Sc2Zn2Sn (Cmmm)

The starting structure is a calculated one from the Alexandria database (agm002354373).

Structure relaxed by r2SCAN in our DFT code. Relaxed separately: the hybrid HSE06 (our DFT code).

Computing times, on virtual CPUs of a shared AMD EPYC server
Method | k-points | One run
r2SCAN (our DFT code) | 9×9×11 | 57 s on 1 CPU
r2SCAN+rVV10+SOC (our DFT code) | 9×9×11 | 1.8 min on 2 CPUs
HSE06 (our DFT code) | 7×7×9 | 70 s on 4 CPUs
HSE03 (our DFT code) | 7×7×9 | 58 s on 4 CPUs
One run is the wall time to compute the 5-atom cell from scratch, at fixed geometry with those k-points, plus any analysis of its bands, orbitals and charges, which differs between methods.

The plasma energy is the unscreened one, from the bands' slopes on the Fermi surface, which was sampled on a fine grid of its own, and not on the k-mesh. It is not the plasmon's energy, which is shifted by transitions between bands. Among metals that have been measured, Drude fits to optical data mostly come within 10% of such values for simple and noble metals. They are up to about 40% lower for transition metals and their compounds, and lower still for strongly correlated ones. The mean over directions is a root mean square. The product ρλ of resistivity and mean free path follows from the Fermi surface alone, which was sampled on a fine grid of its own, and not on the k-mesh. It assumes one mean free path λ for all electrons, and gives neither ρ nor λ by itself. The smaller it is, the less resistivity a thin film's or wire's surfaces add. As a guide to real films it is rough: among metals that have been measured, fits to resistivity against thickness match it for some, and are larger for most, at times tenfold. The mean over directions is a harmonic one. HSE06 tends to make a metal's bands too wide and its moments too large, so a GGA is often nearer to measurement.

The crystal is orthorhombic (Cmmm). Its primitive cell in extended XYZ format, in Å:
5
Lattice="2.1409 -6.7519 0 2.1409 6.7519 0 0 0 3.3085" pbc="T T T"
Sc 2.141 -5.089 0
Sc 2.141 5.089 0
Zn 2.141 -2.762 1.654
Zn 2.141 2.762 1.654
Sn 2.141 0 1.654

Property | r2SCAN | HSE06
Formation energy (eV/atom) | −0.509 | −0.480
Volume per atom (Å³) | 19.13 | 19.43
Drude plasma energy (mean over directions), in eV | 4.20 | n/a
Resistivity times mean free path, ρλ (mean over directions), in 10⁻¹⁶ Ω m² | 12.7 | n/a

It has no band gap in r2SCAN, and the states at the Fermi level are mainly Sc d. It has none in HSE06 or HSE03 either.

At 0 K, PBEsol in our DFT code finds an imaginary vibration in a supercell of 180 atoms, which may only come from too few k-points, though PBEsol in the program VASP finds no imaginary vibration at the zone centre.